Hexagonal La6CuAgAl6Si4 from first principles

This crystal was built from La3CuAl3Si2 (P-62m) by replacing 50% of the Cu by Au in an ordered pattern, then replacing Au by Ag.

How was it computed?
r2SCAN: meta-GGA DFT (VASP), gave the structure
PBEsol: plane-wave DFT (VASP), relaxed for itself
PET-MAD-S 1.6: machine-learned potential, relaxed for itself

Computing times, on virtual CPUs of a shared Intel Xeon server
Method | k-points | One run
r2SCAN (VASP) | 5×5×4 | not given
r2SCAN (GPAW) | 5×5×4 | 38 min on 8 CPUs
PBEsol (VASP) | 5×5×4 | not given
TM (VASP) | 5×5×4 | not given
PET-MAD-S 1.6 | n/a | under 1 s on 1 CPU
One run is the wall time to compute the 18-atom cell from scratch, at fixed geometry with those k-points, plus any analysis of its bands, orbitals and charges, which differs between methods.

The density of states is a broadened average over interpolated bands, and can be 20% or more from the value at the Fermi level itself.

Where are the atoms?
data_La6CuAgAl6Si4
_symmetry_space_group_name_H-M 'P-62m'
_symmetry_Int_Tables_number 189
_cell_length_a 7.249
_cell_length_b 7.249
_cell_length_c 8.878
_cell_angle_alpha 90
_cell_angle_beta 90
_cell_angle_gamma 120
loop_
_atom_site_label
_atom_site_fract_x
_atom_site_fract_y
_atom_site_fract_z
Al1 0 0.2298 0.2556
Si1 0.3333 0.6667 0.2513
Ag1 0 0 0
Cu1 0 0 0.5
La1 0 0.5832 0
La2 0 0.5934 0.5

What is known of its stability?
At 0 K, PET-MAD-S 1.6 finds no imaginary vibration at the zone centre.

What does the calculation predict?
Property | Method and value
Formation energy (eV/atom) | r2SCAN gives −0.578, PBEsol gives −0.567, PET-MAD-S 1.6 gives −0.580
Volume per atom (Å³) | r2SCAN gives 22.45, PBEsol gives 21.69, PET-MAD-S 1.6 gives 22.55
Bulk modulus (GPa) | PET-MAD-S 1.6 gives 66
Density of states within 0.4 eV of E_F (states/eV per atom) | r2SCAN gives 0.44, PBEsol gives 0.48

It has no band gap in r2SCAN.